Crystal record: CuMnTi2F11 (C2/m)

The starting structure is that of NaMnZr2F11 (C2/m), with Zr replaced by Ti, and Na replaced by Cu.

VASP relaxed the atoms and the lattice in PBE+U, with PBE PAW potentials (F, Ti_pv, Mn_pv, Cu), a 520 eV cutoff, Gaussian smearing of 0.05 eV, U = 3.9 eV on Mn d and 5×5×4 k-points along the computed cell's own vectors. r2SCAN was run once at that geometry, with no U, from the same starting spins. The spins are collinear and spin–orbit coupling is left out, so no moment has an orbital part. An atom's moment is the part within a sphere round it, so the atoms' moments needn't add up to the cell's. In a test, such moments on V to Ni lay typically 0.2 to 0.4 μB from measured ordered moments.

Computing times, on virtual CPUs of a shared server
Method | k-points | Work | Runs | Total CPU time
PBE+U (VASP) | 5×5×4 | 1 cell of 15 atoms, relaxed | 3 | 6.4 h
r2SCAN (VASP) | 5×5×4 | 1 cell of 15 atoms, fixed geometry | 1 | 1.7 h
A total includes any relaxation, mostly from another method's geometry, and further runs for band edges, spin states, other properties or references, whose cells and meshes can differ.

The PBE+U formation energy is against the pure elements, each relaxed by the same method but with no U on Mn. It includes the fitted corrections of Wang et al. (2021) that the Materials Project uses: −0.462 eV for each F and −1.668 eV for each Mn. In a test on known compounds, such values lay typically 0.05 eV per atom from measured enthalpies, and over 0.18 in one case of ten. It doesn't show whether the crystal is stable against other compounds.

The crystal is monoclinic, C2/m (No. 12), with a = 8.893 Å, b = 6.609 Å, c = 7.617 Å, β = 117.0°. These and the sites are of the conventional cell, and the computed one has 15 atoms.

Element | Site | Position | Spin moment in PBE+U (μB) | Spin moment in r2SCAN (μB)
F | 8j | 0.0005, 0.2158, 0.7053 | 0.01 | 0.02
F | 2d | 0, 1/2, 1/2 | 0.00 | 0.00
F | 4g | 0, 0.3294, 0 | 0.00 | 0.00
F | 4i | 0.2680, 0, 0.6518 | 0.01 | 0.02
F | 4i | 0.2600, 0, 0.0954 | 0.00 | 0.00
Ti | 4i | 0.4943, 0, 0.2297 | 0.04 | 0.06
Mn | 2c | 0, 0, 1/2 | 4.67 | 4.60
Cu | 2a | 0, 0, 0 | 0.00 | −0.01

Net spin moment of the 15-atom cell: PBE+U gives 5.00 μB, r2SCAN gives 5.00 μB
Formation energy: PBE+U gives −3.223 eV/atom
Volume: PBE+U gives 13.29 Å³ per atom

In PBE+U the state given has parallel spins, and a gap at the computed k-points. Its spins started with sizes of 0.6 μB on Ti, 5 μB on Mn and 1 μB on Cu. The crystal was relaxed from a start with parallel spins. No other order was tried, so the true one is left open. The relaxation kept the symmetry of the atoms and their starting spins. Any distortions of under 0.02 Å were then averaged out.